Crystal record: La8P4Se2S (C2/m)

This crystal was built from La8P4S3 (C2/m) by replacing 66.7% of the S by Se in an ordered pattern.

The DFT code relaxed the cell in r2SCAN, with the DFT code's soft PAW datasets, plane waves to 500 eV, Gaussian smearing of 0.1 eV. A copy was also relaxed with the hybrid HSE06 and PBEsol.

Computing times, on virtual CPUs of a shared AMD EPYC server
Method | k-points | One run
r2SCAN | 5×5×5 | 94 s on 2 CPUs
PBEsol | 5×5×5 | 2.1 min on 1 CPU
r2SCAN+D4 | 5×5×5 | 72 s on 2 CPUs
HSE06 | 5×5×5 | 61 s on 12 CPUs
HSEsol | 5×5×5 | 1.7 min on 12 CPUs
One run is the wall time to compute the 15-atom cell from scratch, at fixed geometry with those k-points, plus any analysis of its bands, orbitals and charges, which differs between methods.

The formation energy's elemental references include orthorhombic P and the S8 molecule. HSE06 tends to make a metal's bands too wide and its moments too large, so a GGA is often nearer to measurement. The density of states is a broadened average over interpolated bands, and can be 20% or more from the value at the Fermi level itself.

data_La8P4Se2S
_symmetry_space_group_name_H-M 'C2/m'
_symmetry_Int_Tables_number 12
_cell_length_a 12.042
_cell_length_b 12.069
_cell_length_c 8.528
_cell_angle_alpha 90
_cell_angle_beta 134.9
_cell_angle_gamma 90
loop_
_atom_site_label
_atom_site_fract_x
_atom_site_fract_y
_atom_site_fract_z
P1 0 0 0
P2 0 0.5 0.5
P3 0.25 0.25 0
S1 0 0 0.5
Se1 0.25 0.25 0.5
La1 0 0.2447 0
La2 0 0.2523 0.5
La3 0.2453 0 0.4863
La4 0.2492 0 0.0031

Formation energy (eV/atom): r2SCAN gives −1.928, HSE06 gives −1.903, PBEsol gives −1.693
Volume per atom (Å³): r2SCAN gives 29.26, HSE06 gives 28.91, PBEsol gives 27.99
Bulk modulus (GPa): r2SCAN gives 68, PBEsol gives 71
Density of states within 0.4 eV of E_F (states/eV per atom): r2SCAN gives 0.55, HSE06 gives 0.42, PBEsol gives 0.59

It has no band gap in r2SCAN, and the states at the Fermi level are mainly La d. It has none in HSE06 or HSEsol either.

At 0 K, the machine-learned potential PET-OMat-S finds no imaginary vibration at the zone centre. Its r2SCAN energy of mixing from La8P4S3 and La8P4Se3 in the C2/m structure is +6 meV/atom.